Relaxed structures: Co

Films of Co with (110) faces were cut to different thicknesses. Each has the bulk's composition, and bare surfaces. The in-plane lattice was held at the bulk's, and all atoms relaxed.

The (110) surface of Co (Fm-3m), 12.4 Å film, spin-polarized, relaxed in PBE (GPAW):
10
Lattice="2.4933 0 0 0 3.526 0 0 0 24.1857" pbc="T T F"
Co 1.247 1.763 6.601
Co 0 0 7.676
Co 1.247 1.763 8.973
Co 0 0 10.215
Co 1.247 1.763 11.476
Co 0 0 12.709
Co 1.247 1.763 13.971
Co 0 0 15.213
Co 1.247 1.763 16.51
Co 0 0 17.585

The (110) surface of Co (Fm-3m), 16.2 Å film, spin-polarized, relaxed in PBE (GPAW):
13
Lattice="2.4933 0 0 0 3.526 0 0 0 27.9143" pbc="T T F"
Co 1.247 1.763 6.592
Co 0 0 7.668
Co 1.247 1.763 8.964
Co 0 0 10.204
Co 1.247 1.763 11.466
Co 0 0 12.708
Co 1.247 1.763 13.957
Co 0 0 15.206
Co 1.247 1.763 16.449
Co 0 0 17.71
Co 1.247 1.763 18.95
Co 0 0 20.247
Co 1.247 1.763 21.323
